Ca2Nb4Ir3Pt (Amm2)

This crystal was modelled from CaNb2Ir2 (I4/mmm) by replacing 25% of the Ir by Pt in an ordered pattern.

How was it computed?
PBEsol: plane-wave DFT, gave the structure
HSE06: hybrid DFT, relaxed for itself
PET-OMAD-S: machine-learned potential, relaxed for itself

Computing times, on virtual CPUs of a shared AMD EPYC server
Method | k-points | One run
PBEsol | 9×9×8 | 4.1 min on 1 CPU
r2SCAN | 9×9×8 | 1.8 min on 2 CPUs
HSE06 | 9×9×8 | 2.3 min on 16 CPUs
PET-OMAD-S | n/a | under 1 s on 1 CPU
One run is the wall time to compute the 10-atom cell from scratch, at fixed geometry with those k-points, plus any analysis of its bands, orbitals and charges, which differs between methods.

HSE06 tends to make a metal's bands too wide and its moments too large, so a GGA is often nearer to measurement. The density of states is a broadened average over interpolated bands, and can be 20% or more from the value at the Fermi level itself. The k-mesh alone changes the proportions of a cell here by 1.6%, so axial ratios and single lattice constants are uncertain by about that much.

Where are the atoms?
data_Ca2Nb4Ir3Pt
_symmetry_space_group_name_H-M 'Amm2'
_symmetry_Int_Tables_number 38
_cell_length_a 6.291
_cell_length_b 6.284
_cell_length_c 10.31
_cell_angle_alpha 90
_cell_angle_beta 90
_cell_angle_gamma 90
loop_
_atom_site_label
_atom_site_fract_x
_atom_site_fract_y
_atom_site_fract_z
Ca1 0 0 0.0011
Ca2 0.5 0 0.5006
Nb1 0.2467 0.2524 0.2508
Pt1 0.5 0 0.1239
Ir1 0 0 0.6262
Ir2 0 0 0.3739
Ir3 0.5 0 0.8713

What is known of its stability?
At 0 K, PBEsol finds no imaginary vibration at the zone centre.

What does the calculation predict?
Property | Method and value
Formation energy (eV/atom) | PBEsol gives −0.399, HSE06 gives −0.535, PET-OMAD-S gives −0.373
Volume per atom (Å³) | PBEsol gives 20.38, HSE06 gives 20.58, PET-OMAD-S gives 20.37
Bulk modulus (GPa) | PBEsol gives 153, PET-OMAD-S gives 147
Density of states within 0.4 eV of E_F (states/eV per atom) | PBEsol gives 0.59, HSE06 gives 0.44

It has no band gap in PBEsol. It has none in HSE06 either.